Relaxed structures: ScInN2

Biaxial strain was applied to ScInN2 in the (0001) plane. Positive strain is tensile. Indices refer to the conventional cell of the ordered crystal (R-3m). On the cubic axes of the simpler crystal in which Sc and In aren't told apart, (0001) is of the type {111}. The atoms and the rest of the lattice relaxed, so that the only stress is the imposed one.

ScInN2 (R-3m), -1% biaxial strain in the (0001) plane, relaxed in PBEsol:
{"group": "R-3m", "cell": {"a": 3.201, "c": 31.549}, "sites": [["In", "6c", 0, 0, 0.3766], ["N", "3a", 0, 0, 0], ["N", "3b", 0, 0, 0.5], ["N", "6c", 0, 0, 0.2466], ["Sc", "6c", 0, 0, 0.1258]]}

ScInN2 (R-3m), +1% biaxial strain in the (0001) plane, relaxed in PBEsol:
{"group": "R-3m", "cell": {"a": 3.266, "c": 31.215}, "sites": [["In", "6c", 0, 0, 0.3766], ["N", "3a", 0, 0, 0], ["N", "3b", 0, 0, 0.5], ["N", "6c", 0, 0, 0.2466], ["Sc", "6c", 0, 0, 0.1258]]}

ScInN2 (R-3m), +2% biaxial strain in the (0001) plane, relaxed in PBEsol:
{"group": "R-3m", "cell": {"a": 3.298, "c": 31.049}, "sites": [["In", "6c", 0, 0, 0.3766], ["N", "3a", 0, 0, 0], ["N", "3b", 0, 0, 0.5], ["N", "6c", 0, 0, 0.2466], ["Sc", "6c", 0, 0, 0.1257]]}

ScInN2 (R-3m), +2% biaxial strain in the (0001) plane, other dimensions held, relaxed in PBEsol:
{"group": "R-3m", "cell": {"a": 3.298, "c": 31.381}, "sites": [["In", "6c", 0, 0, 0.3766], ["N", "3a", 0, 0, 0], ["N", "3b", 0, 0, 0.5], ["N", "6c", 0, 0, 0.2466], ["Sc", "6c", 0, 0, 0.1258]]}
